IrAgNi2Al4 (I4mm)

This crystal was modelled from IrPtNi2Al4 (I4mm; itself made from NiAl by substitution) by replacing Pt by Ag.

How was it computed?
Structure relaxed by r2SCAN in our DFT code. Relaxed separately: the hybrid HSE06 (our DFT code) and PBEsol (our DFT code).

Computing times, on virtual CPUs of a shared AMD EPYC server
Method | k-points | One run
r2SCAN (our DFT code) | 10×10×10 | 85 s on 1 CPU
PBEsol (our DFT code) | 10×10×10 | 65 s on 1 CPU
SCAN (VASP) | 10×10×10 | not given
r2SCAN-L (VASP) | 10×10×10 | not given
HSE06 (our DFT code) | 8×8×8 | 65 s on 8 CPUs
One run is the wall time to compute the 8-atom cell from scratch, at fixed geometry with those k-points, plus any analysis of its bands, orbitals and charges, which differs between methods.

The properties listed below are for a state with no moment on Ni. HSE06 tends to make a metal's bands too wide and its moments too large, so a GGA is often nearer to measurement. The density of states is a broadened average over interpolated bands, and can be 20% or more from the value at the Fermi level itself.

Where are the atoms?
The crystal is tetragonal (I4mm). Its primitive cell in POSCAR format:
IrAgNi2Al4
1.0
2.9355 0 2.9355
2.9355 0 -2.9355
-2.9355 6.1873 0
Al Ni Ir Ag
4 2 1 1
Direct
0.3702 0.8702 0.7405
0.8702 0.3702 0.7405
0.6308 0.1308 0.2617
0.1308 0.6308 0.2617
0.999 0.999 0.998
0.2421 0.2421 0.4842
0.7549 0.7549 0.5098
0.5018 0.5018 0.0036

What is known of its stability?
At 0 K, PBEsol finds no imaginary vibration at the zone centre.

What does the calculation predict?
Formation energy (eV/atom): r2SCAN gives −0.540, HSE06 gives −0.591, PBEsol gives −0.533
Volume per atom (Å³): r2SCAN gives 13.33, HSE06 gives 13.37, PBEsol gives 13.26
Bulk modulus (GPa): r2SCAN gives 167, PBEsol gives 166
Density of states at E_F (states/eV per atom): r2SCAN gives 0.41, HSE06 gives 0.31, PBEsol gives 0.43
Shear modulus (GPa): r2SCAN gives 58, PBEsol gives 55
Debye temperature from elasticity (K): r2SCAN gives 375, PBEsol gives 367

It has no band gap in r2SCAN. It has none in HSE06 either. The hybrid sX-LDA in the program VASP has no result, as it failed a test of convergence.